Relaxed structures: ScAlN2

In ScAlN2, one Al atom in 6 (site 2 of 2) was replaced by Si or Cd. All runs used one cell of 24 atoms, in which the atoms and the lattice relaxed.

ScAlN2 (P2/m), relaxed in r2SCAN:
{"group": "P2/m", "cell": {"a": 5.261, "b": 3.033, "c": 7.435, "beta": 90.43}, "sites": [["Al", "1e", 0.5, 0.5, 0], ["Al", "2m", 0.336, 0, 0.3282], ["N", "1c", 0, 0, 0.5], ["N", "1h", 0.5, 0.5, 0.5], ["N", "2m", 0.3528, 0, 0.8396], ["N", "2n", 0.1869, 0.5, 0.1721], ["Sc", "1a", 0, 0, 0], ["Sc", "2n", 0.1734, 0.5, 0.6655]]}

ScAlN2 (P2/m), relaxed in r2SCAN+D3(BJ)-ATM:
{"group": "P2/m", "cell": {"a": 5.247, "b": 3.025, "c": 7.417, "beta": 90.42}, "sites": [["Al", "1e", 0.5, 0.5, 0], ["Al", "2m", 0.3359, 0, 0.3286], ["N", "1c", 0, 0, 0.5], ["N", "1h", 0.5, 0.5, 0.5], ["N", "2m", 0.3529, 0, 0.8396], ["N", "2n", 0.1869, 0.5, 0.1722], ["Sc", "1a", 0, 0, 0], ["Sc", "2n", 0.1732, 0.5, 0.6658]]}

ScAlN2 (P2/m), relaxed in HSE06:
{"group": "P2/m", "cell": {"a": 5.247, "b": 3.027, "c": 7.419, "beta": 90.43}, "sites": [["Al", "1e", 0.5, 0.5, 0], ["Al", "2m", 0.336, 0, 0.3282], ["N", "1c", 0, 0, 0.5], ["N", "1h", 0.5, 0.5, 0.5], ["N", "2m", 0.3522, 0, 0.8393], ["N", "2n", 0.1861, 0.5, 0.1718], ["Sc", "1a", 0, 0, 0], ["Sc", "2n", 0.1736, 0.5, 0.6652]]}

Si substituting for Al (site 2 of 2) in ScAlN2 (P2/m), 1 in 6, relaxed in r2SCAN:
{"group": "C2/m", "cell": {"a": 10.524, "b": 6.014, "c": 9.069, "beta": 125.46}, "sites": [["Al", "2a", 0, 0, 0], ["Al", "8j", 0.2464, 0.2488, 0.3294], ["N", "4h", 0, 0.247, 0.5], ["N", "4i", 0.2328, 0.5, 0.1672], ["N", "4i", 0.2419, 0, 0.1732], ["N", "4i", 0.2482, 0, 0.4965], ["N", "8j", 0.0067, 0.2589, 0.154], ["Sc", "4e", 0.25, 0.25, 0], ["Sc", "4i", 0.0018, 0, 0.3332], ["Sc", "4i", 0.0022, 0.5, 0.335], ["Si", "2b", 0, 0.5, 0]]}

Si substituting for Al (site 2 of 2) in ScAlN2 (P2/m), 1 in 6, relaxed in PBEsol:
{"group": "C2/m", "cell": {"a": 10.475, "b": 6.0, "c": 9.032, "beta": 125.33}, "sites": [["Al", "2a", 0, 0, 0], ["Al", "8j", 0.2478, 0.2491, 0.331], ["N", "4h", 0, 0.2469, 0.5], ["N", "4i", 0.2333, 0.5, 0.1668], ["N", "4i", 0.2425, 0, 0.173], ["N", "4i", 0.2483, 0, 0.4969], ["N", "8j", 0.0064, 0.259, 0.1543], ["Sc", "4e", 0.25, 0.25, 0], ["Sc", "4i", 0.0014, 0, 0.3321], ["Sc", "4i", 0.0017, 0.5, 0.3343], ["Si", "2b", 0, 0.5, 0]]}

Si substituting for Al (site 2 of 2) in ScAlN2 (P2/m), 1 in 6, relaxed in r2SCAN+D3(BJ)-ATM:
{"group": "C2/m", "cell": {"a": 10.496, "b": 5.999, "c": 9.046, "beta": 125.46}, "sites": [["Al", "2a", 0, 0, 0], ["Al", "8j", 0.2467, 0.2488, 0.3298], ["N", "4h", 0, 0.247, 0.5], ["N", "4i", 0.2329, 0.5, 0.1673], ["N", "4i", 0.2419, 0, 0.1733], ["N", "4i", 0.2482, 0, 0.4967], ["N", "8j", 0.0068, 0.2589, 0.154], ["Sc", "4e", 0.25, 0.25, 0], ["Sc", "4i", 0.0015, 0, 0.3327], ["Sc", "4i", 0.002, 0.5, 0.3348], ["Si", "2b", 0, 0.5, 0]]}

Si substituting for Al (site 2 of 2) in ScAlN2 (P2/m), 1 in 6, relaxed in HSE06:
{"group": "C2/m", "cell": {"a": 10.488, "b": 5.999, "c": 9.046, "beta": 125.42}, "sites": [["Al", "2a", 0, 0, 0], ["Al", "8j", 0.2465, 0.2488, 0.3295], ["N", "4h", 0, 0.247, 0.5], ["N", "4i", 0.233, 0.5, 0.1667], ["N", "4i", 0.2421, 0, 0.1728], ["N", "4i", 0.2482, 0, 0.4966], ["N", "8j", 0.0065, 0.2594, 0.1538], ["Sc", "4e", 0.25, 0.25, 0], ["Sc", "4i", 0.0021, 0, 0.3336], ["Sc", "4i", 0.0025, 0.5, 0.3356], ["Si", "2b", 0, 0.5, 0]]}

Cd substituting for Al (site 2 of 2) in ScAlN2 (P2/m), 1 in 6, spin-polarized, relaxed in r2SCAN:
{"group": "C2/m", "cell": {"a": 10.623, "b": 6.156, "c": 9.152, "beta": 124.33}, "sites": [["Al", "2a", 0, 0, 0], ["Al", "8j", 0.2491, 0.2484, 0.3303], ["Cd", "2b", 0, 0.5, 0], ["N", "4h", 0, 0.2555, 0.5], ["N", "4i", 0.2381, 0, 0.8125], ["N", "4i", 0.2446, 0, 0.1709], ["N", "4i", 0.2469, 0.5, 0.4955], ["N", "8j", 0.0103, 0.2324, 0.171], ["Sc", "4e", 0.25, 0.25, 0], ["Sc", "4i", 0.0049, 0.5, 0.3341], ["Sc", "4i", 0.0069, 0, 0.3402]]}

Cd substituting for Al (site 2 of 2) in ScAlN2 (P2/m), 1 in 6, spin-polarized, relaxed in PBEsol:
{"group": "C2/m", "cell": {"a": 10.555, "b": 6.146, "c": 9.125, "beta": 124.33}, "sites": [["Al", "2a", 0, 0, 0], ["Al", "8j", 0.2496, 0.2481, 0.3315], ["Cd", "2b", 0, 0.5, 0], ["N", "4h", 0, 0.2557, 0.5], ["N", "4i", 0.2385, 0, 0.8132], ["N", "4i", 0.2447, 0, 0.1704], ["N", "4i", 0.2469, 0.5, 0.4955], ["N", "8j", 0.0095, 0.2323, 0.1718], ["Sc", "4e", 0.25, 0.25, 0], ["Sc", "4i", 0.004, 0.5, 0.3327], ["Sc", "4i", 0.0065, 0, 0.3398]]}

Cd substituting for Al (site 2 of 2) in ScAlN2 (P2/m), 1 in 6, spin-polarized, relaxed in r2SCAN+D3(BJ)-ATM:
{"group": "C2/m", "cell": {"a": 10.599, "b": 6.139, "c": 9.123, "beta": 124.29}, "sites": [["Al", "2a", 0, 0, 0], ["Al", "8j", 0.2496, 0.2485, 0.3308], ["Cd", "2b", 0, 0.5, 0], ["N", "4h", 0, 0.2554, 0.5], ["N", "4i", 0.2378, 0, 0.8124], ["N", "4i", 0.2447, 0, 0.1711], ["N", "4i", 0.2469, 0.5, 0.4955], ["N", "8j", 0.0103, 0.2326, 0.1708], ["Sc", "4e", 0.25, 0.25, 0], ["Sc", "4i", 0.0048, 0.5, 0.3338], ["Sc", "4i", 0.0069, 0, 0.34]]}
